Relaxed structures: BaBi2O4

In BaBi2O4, every Bi atom was replaced by As or In. Each began in the structure of BaBi2O4, and the atoms and the lattice relaxed within its symmetry.

BaBi2O4 (R-3m), relaxed in rev-vdW-DF2 (VASP):
{"group": "R-3m", "cell": {"a": 4.057, "c": 30.301}, "sites": [["Ba", "3a", 0, 0, 0], ["Bi", "6c", 0, 0, 0.2235], ["O", "6c", 0, 0, 0.1125], ["O", "6c", 0, 0, 0.291]]}

BaBi2O4 (R-3m), relaxed in r2SCAN+D3(BJ) (VASP):
{"group": "R-3m", "cell": {"a": 4.032, "c": 30.301}, "sites": [["Ba", "3a", 0, 0, 0], ["Bi", "6c", 0, 0, 0.224], ["O", "6c", 0, 0, 0.1098], ["O", "6c", 0, 0, 0.2907]]}

BaBi2O4 (R-3m), relaxed in r2SCAN+D4 (VASP):
{"group": "R-3m", "cell": {"a": 4.032, "c": 30.371}, "sites": [["Ba", "3a", 0, 0, 0], ["Bi", "6c", 0, 0, 0.2242], ["O", "6c", 0, 0, 0.1097], ["O", "6c", 0, 0, 0.2907]]}

BaBi2O4 (R-3m), relaxed in vdW-DF2 (SIESTA):
{"group": "R-3m", "cell": {"a": 4.198, "c": 30.843}, "sites": [["Ba", "3a", 0, 0, 0], ["Bi", "6c", 0, 0, 0.2222], ["O", "6c", 0, 0, 0.1171], ["O", "6c", 0, 0, 0.2913]]}

BaAs2O4 (R-3m), unstable to distortion according to a learned potential, relaxed in rev-vdW-DF2 (VASP):
{"group": "R-3m", "cell": {"a": 3.804, "c": 28.543}, "sites": [["As", "6c", 0, 0, 0.2229], ["Ba", "3a", 0, 0, 0], ["O", "6c", 0, 0, 0.1122], ["O", "6c", 0, 0, 0.2846]]}

BaAs2O4 (R-3m), unstable to distortion according to a learned potential, relaxed in r2SCAN+D3(BJ) (VASP):
{"group": "R-3m", "cell": {"a": 3.769, "c": 28.683}, "sites": [["As", "6c", 0, 0, 0.2238], ["Ba", "3a", 0, 0, 0], ["O", "6c", 0, 0, 0.1098], ["O", "6c", 0, 0, 0.2841]]}

BaAs2O4 (R-3m), unstable to distortion according to a learned potential, relaxed in r2SCAN+D4 (VASP):
{"group": "R-3m", "cell": {"a": 3.771, "c": 28.705}, "sites": [["As", "6c", 0, 0, 0.2239], ["Ba", "3a", 0, 0, 0], ["O", "6c", 0, 0, 0.1097], ["O", "6c", 0, 0, 0.2842]]}

BaIn2O4 (R-3m), relaxed in r2SCAN+D3(BJ) (VASP):
{"group": "R-3m", "cell": {"a": 3.848, "c": 28.002}, "sites": [["Ba", "3a", 0, 0, 0], ["In", "6c", 0, 0, 0.2124], ["O", "6c", 0, 0, 0.1354], ["O", "6c", 0, 0, 0.2828]]}

BaIn2O4 (R-3m), relaxed in r2SCAN+D4 (VASP):
{"group": "R-3m", "cell": {"a": 3.849, "c": 28.01}, "sites": [["Ba", "3a", 0, 0, 0], ["In", "6c", 0, 0, 0.2124], ["O", "6c", 0, 0, 0.1354], ["O", "6c", 0, 0, 0.2827]]}

BaIn2O4 (R-3m), relaxed in vdW-DF2 (SIESTA):
{"group": "R-3m", "cell": {"a": 4.031, "c": 28.517}, "sites": [["Ba", "3a", 0, 0, 0], ["In", "6c", 0, 0, 0.213], ["O", "6c", 0, 0, 0.1348], ["O", "6c", 0, 0, 0.2845]]}

BaIn2O4 (R-3m), held on the lattice of BaBi2O4, relaxed in HSE06+D3 (VASP):
{"group": "R-3m", "cell": {"a": 4.01, "c": 30.996}, "sites": [["Ba", "3a", 0, 0, 0], ["In", "6c", 0, 0, 0.2109], ["O", "6c", 0, 0, 0.1388], ["O", "6c", 0, 0, 0.2775]]}

BaIn2O4 (R-3m), held on the lattice of BaBi2O4, relaxed in rev-vdW-DF2 (VASP):
{"group": "R-3m", "cell": {"a": 4.057, "c": 30.301}, "sites": [["Ba", "3a", 0, 0, 0], ["In", "6c", 0, 0, 0.2116], ["O", "6c", 0, 0, 0.1378], ["O", "6c", 0, 0, 0.2799]]}

BaIn2O4 (R-3m), held on the lattice of BaBi2O4, relaxed in r2SCAN+D3(BJ) (VASP):
{"group": "R-3m", "cell": {"a": 4.032, "c": 30.303}, "sites": [["Ba", "3a", 0, 0, 0], ["In", "6c", 0, 0, 0.2111], ["O", "6c", 0, 0, 0.1381], ["O", "6c", 0, 0, 0.2789]]}

BaIn2O4 (R-3m), held on the lattice of BaBi2O4, relaxed in r2SCAN+D4 (VASP):
{"group": "R-3m", "cell": {"a": 4.033, "c": 30.368}, "sites": [["Ba", "3a", 0, 0, 0], ["In", "6c", 0, 0, 0.2111], ["O", "6c", 0, 0, 0.1382], ["O", "6c", 0, 0, 0.2787]]}
